Relaxed structures: SnO2

Superlattices of SnO2 and GeO2 were built with (001) interfaces. Each has n planes of Sn and then n of Ge, and n was varied. Each stands free: its atoms and lattice relaxed, so the two kinds of layer share one in-plane lattice. The two pure crystals are given unstrained, in the same structure.

SnGeO4 (Cmmm), 1 + 1 superlattice, relaxed in HSE06 (VASP):
{"group": "Cmmm", "cell": {"a": 6.423, "b": 6.54, "c": 3.037}, "sites": [["Ge", "2a", 0, 0, 0], ["O", "4g", 0.2083, 0.5, 0], ["O", "4j", 0, 0.1831, 0.5], ["Sn", "2c", 0, 0.5, 0.5]]}

SnGeO4 (Cmmm), 1 + 1 superlattice, relaxed in r2SCAN (VASP):
{"group": "Cmmm", "cell": {"a": 6.437, "b": 6.551, "c": 3.05}, "sites": [["Ge", "2a", 0, 0, 0], ["O", "4g", 0.2085, 0.5, 0], ["O", "4j", 0, 0.1834, 0.5], ["Sn", "2c", 0, 0.5, 0.5]]}

SnGeO4 (P-421m), 2 + 2 superlattice, relaxed in HSE06 (VASP):
{"group": "P-42_1m", "cell": {"a": 4.582, "c": 6.07}, "sites": [["Ge", "2c", 0, 0.5, 0.1181], ["O", "4e", 0.1863, 0.6863, 0.3582], ["O", "4e", 0.2004, 0.7004, 0.891], ["Sn", "2c", 0, 0.5, 0.6314]]}

SnGeO4 (P-421m), 2 + 2 superlattice, relaxed in r2SCAN (VASP):
{"group": "P-42_1m", "cell": {"a": 4.588, "c": 6.099}, "sites": [["Ge", "2c", 0, 0.5, 0.1183], ["O", "4e", 0.1865, 0.6865, 0.3582], ["O", "4e", 0.2009, 0.7009, 0.8909], ["Sn", "2c", 0, 0.5, 0.6315]]}

GeO2 (P42/mnm), relaxed in HSE06 (VASP):
{"group": "P4_2/mnm", "cell": {"a": 4.407, "c": 2.864}, "sites": [["Ge", "2a", 0, 0, 0], ["O", "4f", 0.1937, 0.8063, 0.5]]}
